Relaxed structures: AlIn3P4

One point defect at a time was put into AlIn3P4: Al-on-In antisite; In-on-Al antisite; Li interstitial. The perfect cell has 32 atoms. Its lattice was held, and the atoms relaxed.

AlIn3P4 (P-43m), relaxed in r2SCAN:
{"group": "P-43m", "cell": {"a": 5.794}, "sites": [["Al", "1b", 0.5, 0.5, 0.5], ["In", "3d", 0, 0, 0.5], ["P", "4e", 0.2614, 0.2614, 0.7386]]}

AlIn3P4 (P-43m), relaxed in r2SCAN+D3(BJ)-ATM:
{"group": "P-43m", "cell": {"a": 5.773}, "sites": [["Al", "1b", 0.5, 0.5, 0.5], ["In", "3d", 0, 0, 0.5], ["P", "4e", 0.2614, 0.2614, 0.7386]]}

A neutral Al-on-In antisite in AlIn3P4 (P-43m), 32-atom cell, relaxed in r2SCAN:
{"group": "I-42m", "cell": {"a": 11.588, "c": 11.588}, "sites": [["Al", "2a", 0, 0, 0], ["Al", "8i", 0.2477, 0.2477, 0.9994], ["In", "2b", 0, 0, 0.5], ["In", "4c", 0, 0.5, 0], ["In", "16j", 0.0001, 0.2478, 0.7519], ["P", "8i", 0.1233, 0.1233, 0.1123], ["P", "8i", 0.132, 0.132, 0.6187], ["P", "16j", 0.1303, 0.3684, 0.3795]]}

A neutral Al-on-In antisite in AlIn3P4 (P-43m), 32-atom cell, relaxed in r2SCAN+D3(BJ)-ATM:
{"group": "I-42m", "cell": {"a": 11.547, "c": 11.547}, "sites": [["Al", "2a", 0, 0, 0], ["Al", "8i", 0.2477, 0.2477, 0.9994], ["In", "2b", 0, 0, 0.5], ["In", "4c", 0, 0.5, 0], ["In", "16j", 0, 0.2478, 0.7519], ["P", "8i", 0.1233, 0.1233, 0.1123], ["P", "8i", 0.132, 0.132, 0.6187], ["P", "16j", 0.1303, 0.3684, 0.3796]]}

A neutral In-on-Al antisite in AlIn3P4 (P-43m), 32-atom cell, relaxed in r2SCAN:
{"group": "I-43m", "cell": {"a": 11.588}, "sites": [["Al", "6b", 0, 0, 0.5], ["In", "2a", 0, 0, 0], ["In", "24g", 0.0001, 0.2523, 0.7477], ["P", "8c", 0.1268, 0.1268, 0.1268], ["P", "24g", 0.1182, 0.1182, 0.6198]]}

A neutral In-on-Al antisite in AlIn3P4 (P-43m), 32-atom cell, relaxed in PBEsol:
{"group": "I-43m", "cell": {"a": 11.541}, "sites": [["Al", "6b", 0, 0, 0.5], ["In", "2a", 0, 0, 0], ["In", "24g", 0.0001, 0.2523, 0.7477], ["P", "8c", 0.1267, 0.1267, 0.1267], ["P", "24g", 0.1184, 0.1184, 0.6201]]}

A neutral In-on-Al antisite in AlIn3P4 (P-43m), 32-atom cell, relaxed in r2SCAN+D3(BJ)-ATM:
{"group": "I-43m", "cell": {"a": 11.547}, "sites": [["Al", "6b", 0, 0, 0.5], ["In", "2a", 0, 0, 0], ["In", "24g", 0.0002, 0.2523, 0.7477], ["P", "8c", 0.1268, 0.1268, 0.1268], ["P", "24g", 0.1182, 0.1182, 0.6198]]}

A neutral Li interstitial in AlIn3P4 (P-43m), 32-atom cell, relaxed in r2SCAN:
{"group": "I-42m", "cell": {"a": 11.588, "c": 11.588}, "sites": [["Al", "4d", 0, 0.5, 0.25], ["Al", "4e", 0, 0, 0.2539], ["In", "8f", 0, 0.2566, 0], ["In", "8g", 0, 0.2494, 0.5], ["In", "8i", 0.2486, 0.2486, 0.2492], ["Li", "2a", 0, 0, 0], ["P", "8i", 0.1192, 0.1192, 0.8692], ["P", "8i", 0.1194, 0.1194, 0.37], ["P", "16j", 0.1176, 0.3795, 0.6318]]}

A neutral Li interstitial in AlIn3P4 (P-43m), 32-atom cell, relaxed in PBEsol:
{"group": "I-42m", "cell": {"a": 11.541, "c": 11.541}, "sites": [["Al", "4d", 0, 0.5, 0.25], ["Al", "4e", 0, 0, 0.2538], ["In", "8f", 0, 0.2562, 0], ["In", "8g", 0, 0.2494, 0.5], ["In", "8i", 0.2484, 0.2484, 0.249], ["Li", "2a", 0, 0, 0], ["P", "8i", 0.1196, 0.1196, 0.3704], ["P", "8i", 0.1197, 0.1197, 0.8692], ["P", "16j", 0.1178, 0.3794, 0.6315]]}

A neutral Li interstitial in AlIn3P4 (P-43m), 32-atom cell, relaxed in r2SCAN+D3(BJ)-ATM:
{"group": "I-42m", "cell": {"a": 11.547, "c": 11.547}, "sites": [["Al", "4d", 0, 0.5, 0.25], ["Al", "4e", 0, 0, 0.2537], ["In", "8f", 0, 0.2566, 0], ["In", "8g", 0, 0.2493, 0.5], ["In", "8i", 0.2485, 0.2485, 0.2493], ["Li", "2a", 0, 0, 0], ["P", "8i", 0.1193, 0.1193, 0.8692], ["P", "8i", 0.1193, 0.1193, 0.37], ["P", "16j", 0.1176, 0.3795, 0.6318]]}
